Relaxed structures: CaPbF4

In strained CaPbF4, one Pb atom in 4 was replaced by Al, In or Sb. All runs used one cell of 24 atoms, in which the atoms and the lattice normal to the strained plane relaxed.

CaPbF4 (R-3m), under -1% of biaxial strain in the (0001) plane ({111} on the underlying cubic axes), relaxed in PBEsol (VASP):
{"group": "R-3m", "cell": {"a": 3.971, "c": 19.846}, "sites": [["Ca", "3a", 0, 0, 0], ["F", "6c", 0, 0, 0.1177], ["F", "6c", 0, 0, 0.3702], ["Pb", "3b", 0, 0, 0.5]]}

Al substituting for Pb in CaPbF4 (R-3m), under -1% of biaxial strain in the (0001) plane ({111} on the underlying cubic axes), 1 in 4, relaxed in PBEsol (VASP):
{"group": "R-3m", "cell": {"a": 7.941, "c": 19.822}, "sites": [["Al", "3a", 0, 0, 0], ["Ca", "3b", 0, 0, 0.5], ["Ca", "9d", 0, 0.5, 0.5], ["F", "6c", 0, 0, 0.1624], ["F", "6c", 0, 0, 0.3825], ["F", "18h", 0.0118, 0.5059, 0.1248], ["F", "18h", 0.1044, 0.5522, 0.617], ["Pb", "9e", 0, 0.5, 0]]}

In substituting for Pb in CaPbF4 (R-3m), under -1% of biaxial strain in the (0001) plane ({111} on the underlying cubic axes), 1 in 4, spin-polarized, relaxed in PBEsol (VASP):
{"group": "R-3m", "cell": {"a": 7.941, "c": 19.618}, "sites": [["Ca", "3b", 0, 0, 0.5], ["Ca", "9d", 0, 0.5, 0.5], ["F", "6c", 0, 0, 0.1291], ["F", "6c", 0, 0, 0.3818], ["F", "18h", 0.0012, 0.5006, 0.8702], ["F", "18h", 0.011, 0.5055, 0.6195], ["In", "3a", 0, 0, 0], ["Pb", "9e", 0, 0.5, 0]]}

Sb substituting for Pb in CaPbF4 (R-3m), under -1% of biaxial strain in the (0001) plane ({111} on the underlying cubic axes), 1 in 4, spin-polarized, relaxed in PBEsol (VASP):
{"group": "R-3m", "cell": {"a": 7.941, "c": 19.897}, "sites": [["Ca", "3b", 0, 0, 0.5], ["Ca", "9d", 0, 0.5, 0.5], ["F", "6c", 0, 0, 0.1474], ["F", "6c", 0, 0, 0.3801], ["F", "18h", 0.0075, 0.5038, 0.1272], ["F", "18h", 0.0177, 0.5088, 0.6208], ["Pb", "9e", 0, 0.5, 0], ["Sb", "3a", 0, 0, 0]]}
